Relaxed structures: Zr4InN2

In Zr4InN2, one In atom in 4 was replaced by Zn, Ga or Cd. All runs used one cell of 28 atoms, in which the atoms and the lattice relaxed.

Zr4InN2 (started in Cmcm), relaxed in HSE06:
{"group": "P2_1/m", "cell": {"a": 3.418, "b": 11.787, "c": 5.937, "beta": 106.73}, "sites": [["In", "2e", 0.1097, 0.25, 0.2195], ["N", "4f", 0.3673, 0.0611, 0.7347], ["Zr", "2a", 0, 0, 0], ["Zr", "2e", 0.4098, 0.25, 0.8197], ["Zr", "4f", 0.2561, 0.5995, 0.5121]]}

Zr4InN2 (started in Cmcm), relaxed in HISS:
{"group": "P2_1/m", "cell": {"a": 3.416, "b": 11.755, "c": 5.931, "beta": 106.73}, "sites": [["In", "2e", 0.1093, 0.25, 0.2187], ["N", "4f", 0.3672, 0.0612, 0.7346], ["Zr", "2a", 0, 0, 0], ["Zr", "2e", 0.41, 0.25, 0.8202], ["Zr", "4f", 0.2567, 0.5998, 0.5131]]}

Zn substituting for In in Zr4InN2 (Cmcm), 1 in 4, relaxed in r2SCAN:
28
Lattice="-1.7036 5.6856 0 6.8131 -0.0004 0 -3.4065 0.0002 -11.7991" pbc="T T T"
Zr 3.409 0.001 -11.773
Zr -1.706 5.684 -11.783
N -3.407 4.187 -11.058
N 0 4.157 -11.054
Zr 1.739 2.735 -10.575
Zr -1.738 2.754 -10.558
In 0.009 1.238 -8.849
Zn 3.398 1.259 -8.849
Zr 0.06 4.722 -8.849
Zr -3.469 4.752 -8.849
Zr 1.739 2.735 -7.123
Zr -1.738 2.754 -7.14
N 0 4.157 -6.644
N 3.406 4.187 -6.64
Zr 3.409 0.001 -5.925
Zr -1.706 5.684 -5.916
N -1.702 1.501 -5.206
N 1.702 1.497 -5.198
Zr -0.002 2.92 -4.749
Zr 3.408 2.919 -4.736
Zr 1.703 1.025 -2.951
In 1.703 4.432 -2.951
Zr 5.11 1.025 -2.949
In -1.704 4.433 -2.949
Zr 0.001 2.919 -1.163
Zr 3.405 2.919 -1.15
N 1.705 1.5 -0.693
N 5.109 1.497 -0.702

Zn substituting for In in Zr4InN2 (Cmcm), 1 in 4, relaxed in HSE06:
28
Lattice="-1.6951 5.6669 0 6.7786 -0.0005 0 -3.3893 0.0002 -11.7682" pbc="T T T"
Zr -0.003 0 -11.751
Zr 3.392 0 -11.746
N 0 4.14 -11.026
N -3.39 4.168 -11.031
Zr 1.727 2.728 -10.556
Zr -1.726 2.744 -10.54
In 0.008 1.236 -8.826
Zn 3.381 1.253 -8.826
Zr -3.446 4.723 -8.826
Zr 0.054 4.695 -8.826
Zr -1.726 2.744 -7.112
Zr 1.727 2.728 -7.096
N 0 4.14 -6.626
N 3.388 4.168 -6.621
Zr -0.003 0 -5.901
Zr 3.392 0 -5.906
N -1.694 1.5 -5.19
N 1.695 1.497 -5.182
Zr -0.002 2.911 -4.738
Zr 3.39 2.911 -4.726
Zr 1.694 1.027 -2.943
Zr 5.084 1.027 -2.941
In -1.695 4.42 -2.941
In 1.694 4.42 -2.943
Zr 0.001 2.911 -1.158
Zr 3.387 2.911 -1.146
N 1.695 1.5 -0.695
N 5.084 1.497 -0.702

Zn substituting for In in Zr4InN2 (Cmcm), 1 in 4, relaxed in HISS:
28
Lattice="-1.6934 5.6631 0 6.7727 -0.0003 0 -3.3864 0.0001 -11.7299" pbc="T T T"
Zr -0.002 0.001 -11.713
Zr 3.389 0.002 -11.705
N 0 4.136 -10.99
N -3.387 4.165 -10.994
Zr -1.726 2.736 -10.501
Zr 1.727 2.722 -10.516
In 0.009 1.231 -8.797
Zn 3.377 1.245 -8.797
Zr -3.441 4.725 -8.797
Zr 0.052 4.695 -8.797
Zr -1.726 2.736 -7.094
Zr 1.727 2.722 -7.079
N 0.001 4.136 -6.605
N 3.386 4.164 -6.601
Zr -0.002 0.001 -5.882
Zr 3.389 0.002 -5.89
N -1.692 1.5 -5.172
N 1.693 1.496 -5.165
Zr -0.002 2.914 -4.719
Zr 3.387 2.914 -4.707
Zr 1.693 1.022 -2.933
Zr 5.079 1.022 -2.931
In -1.694 4.421 -2.932
In 1.693 4.421 -2.933
Zr 0.001 2.914 -1.158
Zr 3.385 2.914 -1.146
N 1.694 1.5 -0.693
N 5.079 1.496 -0.7

Ga substituting for In in Zr4InN2 (Cmcm), 1 in 4, relaxed in r2SCAN:
28
Lattice="-1.7114 5.6762 0 6.8464 0.0002 0 -3.4232 -0.0001 -11.7724" pbc="T T T"
Zr -0.001 0 -11.761
Zr 3.424 0.009 -11.734
N -3.423 4.177 -11.03
N 0.001 4.156 -11.03
Zr 1.74 2.737 -10.551
Zr -1.74 2.75 -10.54
In 0.008 1.236 -8.829
Ga 3.417 1.246 -8.829
Zr -3.468 4.737 -8.829
Zr 0.044 4.709 -8.829
Zr -1.74 2.75 -7.118
Zr 1.74 2.737 -7.107
N 0.001 4.156 -6.628
N 3.423 4.177 -6.628
Zr -0.001 0 -5.897
Zr 3.424 0.009 -5.925
N -1.711 1.498 -5.19
N 1.711 1.496 -5.183
Zr -0.001 2.911 -4.738
Zr 3.425 2.913 -4.728
Zr 1.712 1.022 -2.942
Zr 5.135 1.022 -2.944
In -1.712 4.424 -2.94
In 1.712 4.424 -2.946
Zr 0.002 2.913 -1.159
Zr 3.422 2.911 -1.148
N 1.712 1.498 -0.696
N 5.134 1.496 -0.703

Ga substituting for In in Zr4InN2 (Cmcm), 1 in 4, relaxed in HSE06:
28
Lattice="-1.7044 5.6546 0 6.8175 0 0 -3.4088 0 -11.7312" pbc="T T T"
Zr -0.002 0.001 -11.721
Zr 3.41 0.009 -11.694
N 0.001 4.137 -10.991
N -3.409 4.157 -10.991
Zr -1.731 2.741 -10.51
Zr 1.731 2.729 -10.52
In 0.008 1.233 -8.798
Ga 3.402 1.241 -8.798
Zr -3.451 4.71 -8.798
Zr 0.041 4.684 -8.798
Zr -1.731 2.741 -7.087
Zr 1.731 2.729 -7.077
N 0.001 4.137 -6.606
N 3.408 4.157 -6.605
Zr -0.002 0.001 -5.876
Zr 3.41 0.009 -5.903
N -1.705 1.496 -5.17
N 1.704 1.494 -5.163
Zr -0.002 2.899 -4.724
Zr 3.41 2.901 -4.714
Zr 1.704 1.023 -2.932
Zr 5.113 1.023 -2.933
In -1.705 4.407 -2.93
In 1.704 4.407 -2.935
Zr 0.002 2.901 -1.151
Zr 3.407 2.899 -1.142
N 1.704 1.496 -0.695
N 5.113 1.494 -0.702

Ga substituting for In in Zr4InN2 (Cmcm), 1 in 4, relaxed in HISS:
28
Lattice="-1.7029 5.6482 0 6.8117 0.0001 0 -3.4059 0 -11.6992" pbc="T T T"
Zr -0.001 0.002 -11.689
Zr 3.407 0.011 -11.66
N 0.001 4.132 -10.961
N -3.406 4.151 -10.961
Zr -1.729 2.732 -10.478
Zr 1.73 2.72 -10.489
In 0.008 1.228 -8.774
Ga 3.399 1.235 -8.774
Zr -3.448 4.707 -8.774
Zr 0.04 4.68 -8.774
Zr -1.729 2.732 -7.071
Zr 1.73 2.72 -7.06
N 0.001 4.132 -6.587
N 3.405 4.151 -6.588
Zr -0.001 0.002 -5.86
Zr 3.407 0.011 -5.889
N -1.703 1.495 -5.154
N 1.703 1.493 -5.147
Zr -0.002 2.901 -4.707
Zr 3.407 2.903 -4.698
Zr 1.703 1.019 -2.924
Zr 5.109 1.019 -2.926
In -1.703 4.406 -2.922
In 1.703 4.406 -2.927
Zr 0.001 2.903 -1.152
Zr 3.404 2.902 -1.142
N 1.703 1.495 -0.695
N 5.109 1.493 -0.702

Cd substituting for In in Zr4InN2 (Cmcm), 1 in 4, relaxed in r2SCAN:
28
Lattice="-1.7087 5.7125 0 6.8324 -0.0008 0 -3.4162 0.0004 -11.8523" pbc="T T T"
Zr -1.709 5.712 -11.845
N -3.416 4.204 -11.128
N -0.001 4.193 -11.125
Zr -1.717 2.781 -10.658
Zr 1.718 2.778 -10.666
In 0.005 1.257 -8.889
Cd 3.411 1.264 -8.889
Zr -3.433 4.709 -8.889
Zr 0.016 4.695 -8.889
Zr -1.717 2.781 -7.12
Zr 1.718 2.778 -7.112
N -0.001 4.193 -6.653
N 3.416 4.203 -6.651
Zr -1.709 5.712 -5.934
Zr 1.708 5.705 -5.917
N -1.708 1.51 -5.209
N 1.708 1.508 -5.208
Zr -0.001 2.929 -4.747
Zr 3.416 2.927 -4.744
Zr 1.708 1.027 -2.964
Zr 5.124 1.027 -2.962
In -1.709 4.46 -2.964
In 1.707 4.459 -2.962
Zr -0.001 2.928 -1.183
Zr 3.415 2.929 -1.18
N 1.708 1.51 -0.717
N 5.124 1.508 -0.719
Zr -1.708 5.705 -0.009

Cd substituting for In in Zr4InN2 (Cmcm), 1 in 4, relaxed in HSE06:
28
Lattice="-1.7005 5.6917 0 6.7988 -0.0009 0 -3.3994 0.0005 -11.8175" pbc="T T T"
Zr -1.701 5.691 -11.81
N -3.4 4.184 -11.095
N -0.001 4.173 -11.093
Zr -1.709 2.77 -10.633
Zr 1.709 2.768 -10.64
In 0.005 1.254 -8.863
Cd 3.393 1.258 -8.863
Zr -3.414 4.684 -8.863
Zr 0.013 4.669 -8.863
Zr -1.709 2.77 -7.094
Zr 1.709 2.768 -7.086
N -0.001 4.173 -6.634
N 3.399 4.183 -6.632
Zr -1.701 5.691 -5.917
Zr 1.7 5.684 -5.9
N -1.699 1.51 -5.192
N 1.699 1.508 -5.191
Zr -0.001 2.92 -4.735
Zr 3.399 2.918 -4.732
Zr 1.699 1.03 -2.956
Zr 5.099 1.029 -2.953
In -1.7 4.445 -2.956
In 1.699 4.445 -2.953
Zr -0.001 2.918 -1.177
Zr 3.398 2.919 -1.174
N 1.7 1.51 -0.717
N 5.099 1.507 -0.718
Zr -1.7 5.684 -0.009

Cd substituting for In in Zr4InN2 (Cmcm), 1 in 4, relaxed in HISS:
28
Lattice="-1.6987 5.6873 0 6.7926 -0.0007 0 -3.3963 0.0003 -11.7819" pbc="T T T"
Zr -1.699 5.686 -11.773
N -3.396 4.18 -11.061
N -0.001 4.169 -11.058
Zr -1.707 2.762 -10.597
Zr 1.708 2.761 -10.604
In 0.005 1.248 -8.836
Cd 3.39 1.253 -8.836
Zr -3.409 4.683 -8.836
Zr 0.012 4.669 -8.836
Zr -1.707 2.762 -7.076
Zr 1.708 2.761 -7.069
N -0.001 4.169 -6.615
N 3.396 4.179 -6.612
Zr -1.699 5.686 -5.9
Zr 1.698 5.679 -5.882
N -1.698 1.51 -5.175
N 1.698 1.508 -5.174
Zr -0.001 2.923 -4.717
Zr 3.395 2.922 -4.713
Zr 1.698 1.024 -2.947
Zr 5.094 1.024 -2.944
In -1.699 4.446 -2.947
In 1.698 4.446 -2.944
Zr -0.001 2.922 -1.178
Zr 3.395 2.923 -1.174
N 1.698 1.51 -0.716
N 5.094 1.507 -0.717
Zr -1.698 5.679 -0.009
